Relaxed structures: Ca2Rh4Sn3Sb

One point defect at a time was put into Ca2Rh4Sn3Sb: Rh vacancy (site 3 of 3); Sn vacancy (4-fold site). The perfect cell has 30 atoms. Its lattice was held, and the atoms relaxed.

Ca2Rh4Sn3Sb (P-4m2), relaxed in r2SCAN:
{"group": "P-4m2", "cell": {"a": 4.486, "c": 10.608}, "sites": [["Ca", "2g", 0, 0.5, 0.7565], ["Rh", "1a", 0, 0, 0], ["Rh", "1b", 0.5, 0.5, 0], ["Rh", "2g", 0, 0.5, 0.3717], ["Sb", "1d", 0, 0, 0.5], ["Sn", "1c", 0.5, 0.5, 0.5], ["Sn", "2g", 0, 0.5, 0.1273]]}

Ca2Rh4Sn3Sb (P-4m2), relaxed in PBEsol:
{"group": "P-4m2", "cell": {"a": 4.447, "c": 10.608}, "sites": [["Ca", "2g", 0, 0.5, 0.7576], ["Rh", "1a", 0, 0, 0], ["Rh", "1b", 0.5, 0.5, 0], ["Rh", "2g", 0, 0.5, 0.3711], ["Sb", "1d", 0, 0, 0.5], ["Sn", "1c", 0.5, 0.5, 0.5], ["Sn", "2g", 0, 0.5, 0.1282]]}

A neutral Rh vacancy (site 3 of 3) in Ca2Rh4Sn3Sb (P-4m2), 30-atom cell, relaxed in r2SCAN:
29
Lattice="-4.4857 -4.4857 0 -8.9715 4.4857 0 0 0 -10.6083" pbc="T T T"
Sn -11.214 0 -9.272
Sn -6.732 -0.002 -9.252
Sn -2.24 0.002 -9.252
Ca -8.971 2.243 -8.085
Ca -4.484 -2.244 -8.003
Ca -4.487 2.244 -8.003
Rh -11.214 0 -6.664
Rh -6.741 0.048 -6.645
Rh -2.231 -0.048 -6.645
Sn -6.729 -2.243 -5.297
Sb -4.486 0 -5.295
Sb -8.975 0.068 -5.284
Sb -8.967 4.417 -5.284
Sn -11.095 2.226 -5.212
Sn -6.848 2.26 -5.212
Rh -4.427 -2.287 -3.978
Rh -9.03 -2.199 -3.978
Ca -6.687 -0.047 -2.577
Ca -2.285 0.047 -2.577
Ca -11.214 0 -2.545
Sn -4.474 -2.245 -1.368
Sn -8.971 2.243 -1.421
Sn -4.497 2.245 -1.368
Rh -6.729 -2.243 -0.016
Rh -8.967 0.021 -0.038
Rh -4.486 0 -0.011
Rh -11.191 2.249 -0.022
Rh -6.752 2.236 -0.022
Rh -8.976 4.464 -0.038

A neutral Rh vacancy (site 3 of 3) in Ca2Rh4Sn3Sb (P-4m2), 30-atom cell, relaxed in PBEsol:
29
Lattice="-4.4471 -4.4471 0 -8.8942 4.4471 0 0 0 -10.6077" pbc="T T T"
Sn -11.118 0 -9.268
Sn -6.683 0.004 -9.245
Sn -2.211 -0.004 -9.245
Ca -8.894 2.224 -8.083
Ca -4.444 -2.221 -8.017
Ca -4.451 2.221 -8.017
Rh -11.118 0 -6.667
Rh -2.209 -0.059 -6.649
Rh -6.685 0.059 -6.649
Sn -6.671 -2.224 -5.308
Sb -4.447 0 -5.294
Sb -8.901 0.057 -5.278
Sb -8.888 4.39 -5.278
Sn -10.993 2.204 -5.182
Sn -6.796 2.243 -5.182
Rh -4.399 -2.262 -3.959
Rh -8.943 -2.185 -3.959
Ca -6.618 -0.06 -2.562
Ca -2.276 0.06 -2.562
Ca -11.118 0 -2.531
Sn -8.894 2.224 -1.504
Sn -4.428 -2.232 -1.361
Sn -4.467 2.232 -1.361
Rh -8.892 0.046 -0.053
Rh -8.896 4.401 -0.053
Rh -6.671 -2.224 -0.011
Rh -4.447 0 -0.003
Rh -11.069 2.228 -0.036
Rh -6.72 2.219 -0.036

A neutral Sn vacancy (4-fold site) in Ca2Rh4Sn3Sb (P-4m2), 30-atom cell, relaxed in r2SCAN:
{"group": "C222", "cell": {"a": 6.344, "b": 19.031, "c": 10.608}, "sites": [["Ca", "4k", 0.25, 0.25, 0.2482], ["Ca", "8l", 0.2486, 0.4176, 0.7539], ["Rh", "2a", 0, 0, 0], ["Rh", "2b", 0, 0.5, 0], ["Rh", "4g", 0, 0.1677, 0], ["Rh", "4g", 0, 0.3327, 0], ["Rh", "4k", 0.25, 0.25, 0.6209], ["Rh", "8l", 0.2433, 0.0783, 0.3738], ["Sb", "2c", 0, 0.5, 0.5], ["Sb", "4h", 0, 0.1606, 0.5], ["Sn", "4h", 0, 0.3368, 0.5], ["Sn", "4k", 0.25, 0.25, 0.8685], ["Sn", "8l", 0.2494, 0.0839, 0.1288]]}

A neutral Sn vacancy (4-fold site) in Ca2Rh4Sn3Sb (P-4m2), 30-atom cell, relaxed in PBEsol:
{"group": "C222", "cell": {"a": 6.289, "b": 18.868, "c": 10.608}, "sites": [["Ca", "4k", 0.25, 0.25, 0.2476], ["Ca", "8l", 0.2485, 0.4174, 0.7554], ["Rh", "2a", 0, 0, 0], ["Rh", "2b", 0, 0.5, 0], ["Rh", "4g", 0, 0.1674, 0], ["Rh", "4g", 0, 0.3329, 0], ["Rh", "4k", 0.25, 0.25, 0.6214], ["Rh", "8l", 0.2364, 0.0761, 0.375], ["Sb", "2c", 0, 0.5, 0.5], ["Sb", "4h", 0, 0.1613, 0.5], ["Sn", "4h", 0, 0.3378, 0.5], ["Sn", "4k", 0.25, 0.25, 0.8678], ["Sn", "8l", 0.2497, 0.0839, 0.1307]]}
